Relaxed structures: CSi3

Films of CSi3 with (11-20) faces were cut to different thicknesses. Each has the bulk's composition, and bare surfaces. The in-plane lattice was held at the bulk's, and all atoms relaxed.

The (11-20) surface of CSi3 (P3m1), 5.1 Å film, relaxed in PBEsol (GPAW):
12
Lattice="5.9045 0 0 0 5.8426 0 0 0 16.3757" pbc="T T F"
Si 0.437 4.59 6.002
Si 5.236 0.72 6.635
C 3.45 0.902 6.717
Si 2.54 5.171 6.945
Si 2.911 1.998 8.188
Si 0.496 2.114 8.188
C 3.407 3.903 8.188
Si 5.288 4.274 8.188
Si 2.54 5.171 9.431
Si 5.236 0.72 9.74
C 3.45 0.902 9.659
Si 0.437 4.59 10.374

The (11-20) surface of CSi3 (P3m1), 6.8 Å film, relaxed in PBEsol (GPAW):
16
Lattice="5.9045 0 0 0 5.8426 0 0 0 18.0635" pbc="T T F"
Si 0.422 4.682 5.782
Si 5.285 0.664 6.742
C 3.471 0.795 6.942
Si 2.465 5.12 6.981
Si 5.291 4.134 7.91
C 3.378 3.903 8.13
Si 2.865 2 8.24
Si 0.441 2.073 8.237
Si 2.865 4.921 9.823
Si 0.441 4.995 9.827
C 3.378 0.982 9.933
Si 5.291 1.213 10.153
Si 2.465 2.198 11.083
C 3.471 3.716 11.122
Si 5.285 3.585 11.322
Si 0.422 1.761 12.282
